Relaxed structures: MgYIr2Ga2

Biaxial strain was applied to MgYIr2Ga2 in the (0001) plane. Positive strain is tensile. The atoms and the rest of the lattice relaxed, so that the only stress is the imposed one.

MgYIr2Ga2 (P-3m1), relaxed in SCAN+rVV10 (VASP):
{"group": "P-3m1", "cell": {"a": 4.273, "c": 6.503}, "sites": [["Ga", "2d", "1/3", "2/3", 0.7149], ["Ir", "2d", "1/3", "2/3", 0.3166], ["Mg", "1b", 0, 0, 0.5], ["Y", "1a", 0, 0, 0]]}

MgYIr2Ga2 (P-3m1), relaxed in r2SCAN+D3(BJ)-ATM+SOC (our DFT code):
{"group": "P-3m1", "cell": {"a": 4.305, "c": 6.51}, "sites": [["Ga", "2d", "1/3", "2/3", 0.7216], ["Ir", "2d", "1/3", "2/3", 0.3226], ["Mg", "1b", 0, 0, 0.5], ["Y", "1a", 0, 0, 0]]}

MgYIr2Ga2 (P-3m1), -2% biaxial strain in the (0001) plane, relaxed in r2SCAN (our DFT code):
{"group": "P-3m1", "cell": {"a": 4.23, "c": 6.657}, "sites": [["Ga", "2d", "1/3", "2/3", 0.7211], ["Ir", "2d", "1/3", "2/3", 0.3252], ["Mg", "1b", 0, 0, 0.5], ["Y", "1a", 0, 0, 0]]}

MgYIr2Ga2 (P-3m1), -2% biaxial strain in the (0001) plane, relaxed in PBEsol (our DFT code):
{"group": "P-3m1", "cell": {"a": 4.231, "c": 6.532}, "sites": [["Ga", "2d", "1/3", "2/3", 0.7264], ["Ir", "2d", "1/3", "2/3", 0.3234], ["Mg", "1b", 0, 0, 0.5], ["Y", "1a", 0, 0, 0]]}

MgYIr2Ga2 (P-3m1), -2% biaxial strain in the (0001) plane, relaxed in SCAN+rVV10 (VASP):
{"group": "P-3m1", "cell": {"a": 4.19, "c": 6.613}, "sites": [["Ga", "2d", "1/3", "2/3", 0.7163], ["Ir", "2d", "1/3", "2/3", 0.3196], ["Mg", "1b", 0, 0, 0.5], ["Y", "1a", 0, 0, 0]]}

MgYIr2Ga2 (P-3m1), -2% biaxial strain in the (0001) plane, relaxed in r2SCAN+D3(BJ)-ATM+SOC (our DFT code):
{"group": "P-3m1", "cell": {"a": 4.219, "c": 6.618}, "sites": [["Ga", "2d", "1/3", "2/3", 0.7235], ["Ir", "2d", "1/3", "2/3", 0.3264], ["Mg", "1b", 0, 0, 0.5], ["Y", "1a", 0, 0, 0]]}

MgYIr2Ga2 (P-3m1), -2% biaxial strain in the (0001) plane, relaxed in HSE06 (our DFT code):
{"group": "P-3m1", "cell": {"a": 4.231, "c": 6.62}, "sites": [["Ga", "2d", "1/3", "2/3", 0.7238], ["Ir", "2d", "1/3", "2/3", 0.3297], ["Mg", "1b", 0, 0, 0.5], ["Y", "1a", 0, 0, 0]]}

MgYIr2Ga2 (P-3m1), -1% biaxial strain in the (0001) plane, relaxed in r2SCAN (our DFT code):
{"group": "P-3m1", "cell": {"a": 4.273, "c": 6.601}, "sites": [["Ga", "2d", "1/3", "2/3", 0.7199], ["Ir", "2d", "1/3", "2/3", 0.3233], ["Mg", "1b", 0, 0, 0.5], ["Y", "1a", 0, 0, 0]]}

MgYIr2Ga2 (P-3m1), -1% biaxial strain in the (0001) plane, relaxed in PBEsol (our DFT code):
{"group": "P-3m1", "cell": {"a": 4.274, "c": 6.471}, "sites": [["Ga", "2d", "1/3", "2/3", 0.7254], ["Ir", "2d", "1/3", "2/3", 0.321], ["Mg", "1b", 0, 0, 0.5], ["Y", "1a", 0, 0, 0]]}

MgYIr2Ga2 (P-3m1), -1% biaxial strain in the (0001) plane, relaxed in SCAN+rVV10 (VASP):
{"group": "P-3m1", "cell": {"a": 4.232, "c": 6.558}, "sites": [["Ga", "2d", "1/3", "2/3", 0.7153], ["Ir", "2d", "1/3", "2/3", 0.3181], ["Mg", "1b", 0, 0, 0.5], ["Y", "1a", 0, 0, 0]]}

MgYIr2Ga2 (P-3m1), -1% biaxial strain in the (0001) plane, relaxed in r2SCAN+D3(BJ)-ATM+SOC (our DFT code):
{"group": "P-3m1", "cell": {"a": 4.262, "c": 6.563}, "sites": [["Ga", "2d", "1/3", "2/3", 0.7224], ["Ir", "2d", "1/3", "2/3", 0.3244], ["Mg", "1b", 0, 0, 0.5], ["Y", "1a", 0, 0, 0]]}

MgYIr2Ga2 (P-3m1), -1% biaxial strain in the (0001) plane, relaxed in HSE06 (our DFT code):
{"group": "P-3m1", "cell": {"a": 4.275, "c": 6.567}, "sites": [["Ga", "2d", "1/3", "2/3", 0.7227], ["Ir", "2d", "1/3", "2/3", 0.3278], ["Mg", "1b", 0, 0, 0.5], ["Y", "1a", 0, 0, 0]]}

MgYIr2Ga2 (P-3m1), +1% biaxial strain in the (0001) plane, relaxed in r2SCAN (our DFT code):
{"group": "P-3m1", "cell": {"a": 4.359, "c": 6.485}, "sites": [["Ga", "2d", "1/3", "2/3", 0.7184], ["Ir", "2d", "1/3", "2/3", 0.319], ["Mg", "1b", 0, 0, 0.5], ["Y", "1a", 0, 0, 0]]}

MgYIr2Ga2 (P-3m1), +1% biaxial strain in the (0001) plane, relaxed in PBEsol (our DFT code):
{"group": "P-3m1", "cell": {"a": 4.36, "c": 6.331}, "sites": [["Ga", "2d", "1/3", "2/3", 0.7227], ["Ir", "2d", "1/3", "2/3", 0.3119], ["Mg", "1b", 0, 0, 0.5], ["Y", "1a", 0, 0, 0]]}

MgYIr2Ga2 (P-3m1), +1% biaxial strain in the (0001) plane, relaxed in SCAN+rVV10 (VASP):
{"group": "P-3m1", "cell": {"a": 4.318, "c": 6.435}, "sites": [["Ga", "2d", "1/3", "2/3", 0.712], ["Ir", "2d", "1/3", "2/3", 0.3046], ["Mg", "1b", 0, 0, 0.5], ["Y", "1a", 0, 0, 0]]}

MgYIr2Ga2 (P-3m1), +1% biaxial strain in the (0001) plane, relaxed in r2SCAN+D3(BJ)-ATM+SOC (our DFT code):
{"group": "P-3m1", "cell": {"a": 4.348, "c": 6.448}, "sites": [["Ga", "2d", "1/3", "2/3", 0.7211], ["Ir", "2d", "1/3", "2/3", 0.3201], ["Mg", "1b", 0, 0, 0.5], ["Y", "1a", 0, 0, 0]]}

MgYIr2Ga2 (P-3m1), +1% biaxial strain in the (0001) plane, relaxed in HSE06 (our DFT code):
{"group": "P-3m1", "cell": {"a": 4.361, "c": 6.466}, "sites": [["Ga", "2d", "1/3", "2/3", 0.7217], ["Ir", "2d", "1/3", "2/3", 0.3243], ["Mg", "1b", 0, 0, 0.5], ["Y", "1a", 0, 0, 0]]}

MgYIr2Ga2 (P-3m1), +2% biaxial strain in the (0001) plane, relaxed in r2SCAN (our DFT code):
{"group": "P-3m1", "cell": {"a": 4.402, "c": 6.41}, "sites": [["Ga", "2d", "1/3", "2/3", 0.7169], ["Ir", "2d", "1/3", "2/3", 0.3141], ["Mg", "1b", 0, 0, 0.5], ["Y", "1a", 0, 0, 0]]}

MgYIr2Ga2 (P-3m1), +2% biaxial strain in the (0001) plane, relaxed in PBEsol (our DFT code):
{"group": "P-3m1", "cell": {"a": 4.403, "c": 6.272}, "sites": [["Ga", "2d", "1/3", "2/3", 0.7225], ["Ir", "2d", "1/3", "2/3", 0.3096], ["Mg", "1b", 0, 0, 0.5], ["Y", "1a", 0, 0, 0]]}

MgYIr2Ga2 (P-3m1), +2% biaxial strain in the (0001) plane, relaxed in SCAN+rVV10 (VASP):
{"group": "P-3m1", "cell": {"a": 4.361, "c": 6.4}, "sites": [["Ga", "2d", "1/3", "2/3", 0.7064], ["Ir", "2d", "1/3", "2/3", 0.2999], ["Mg", "1b", 0, 0, 0.5], ["Y", "1a", 0, 0, 0]]}

MgYIr2Ga2 (P-3m1), +2% biaxial strain in the (0001) plane, relaxed in r2SCAN+D3(BJ)-ATM+SOC (our DFT code):
{"group": "P-3m1", "cell": {"a": 4.391, "c": 6.37}, "sites": [["Ga", "2d", "1/3", "2/3", 0.7203], ["Ir", "2d", "1/3", "2/3", 0.3157], ["Mg", "1b", 0, 0, 0.5], ["Y", "1a", 0, 0, 0]]}

MgYIr2Ga2 (P-3m1), +2% biaxial strain in the (0001) plane, relaxed in HSE06 (our DFT code):
{"group": "P-3m1", "cell": {"a": 4.404, "c": 6.386}, "sites": [["Ga", "2d", "1/3", "2/3", 0.7215], ["Ir", "2d", "1/3", "2/3", 0.3206], ["Mg", "1b", 0, 0, 0.5], ["Y", "1a", 0, 0, 0]]}

MgYIr2Ga2 (P-3m1), +2% biaxial strain in the (0001) plane, other dimensions held, relaxed in r2SCAN (our DFT code):
{"group": "P-3m1", "cell": {"a": 4.402, "c": 6.547}, "sites": [["Ga", "2d", "1/3", "2/3", 0.7141], ["Ir", "2d", "1/3", "2/3", 0.3178], ["Mg", "1b", 0, 0, 0.5], ["Y", "1a", 0, 0, 0]]}

MgYIr2Ga2 (P-3m1), +2% biaxial strain in the (0001) plane, other dimensions held, relaxed in PBEsol (our DFT code):
{"group": "P-3m1", "cell": {"a": 4.403, "c": 6.401}, "sites": [["Ga", "2d", "1/3", "2/3", 0.7161], ["Ir", "2d", "1/3", "2/3", 0.3075], ["Mg", "1b", 0, 0, 0.5], ["Y", "1a", 0, 0, 0]]}

MgYIr2Ga2 (P-3m1), +2% biaxial strain in the (0001) plane, other dimensions held, relaxed in SCAN+rVV10 (VASP):
{"group": "P-3m1", "cell": {"a": 4.361, "c": 6.497}, "sites": [["Ga", "2d", "1/3", "2/3", 0.7032], ["Ir", "2d", "1/3", "2/3", 0.2997], ["Mg", "1b", 0, 0, 0.5], ["Y", "1a", 0, 0, 0]]}

MgYIr2Ga2 (P-3m1), +2% biaxial strain in the (0001) plane, other dimensions held, relaxed in r2SCAN+D3(BJ)-ATM+SOC (our DFT code):
{"group": "P-3m1", "cell": {"a": 4.391, "c": 6.509}, "sites": [["Ga", "2d", "1/3", "2/3", 0.7173], ["Ir", "2d", "1/3", "2/3", 0.3194], ["Mg", "1b", 0, 0, 0.5], ["Y", "1a", 0, 0, 0]]}

MgYIr2Ga2 (P-3m1), +2% biaxial strain in the (0001) plane, other dimensions held, relaxed in HSE06 (our DFT code):
{"group": "P-3m1", "cell": {"a": 4.404, "c": 6.517}, "sites": [["Ga", "2d", "1/3", "2/3", 0.7182], ["Ir", "2d", "1/3", "2/3", 0.3238], ["Mg", "1b", 0, 0, 0.5], ["Y", "1a", 0, 0, 0]]}
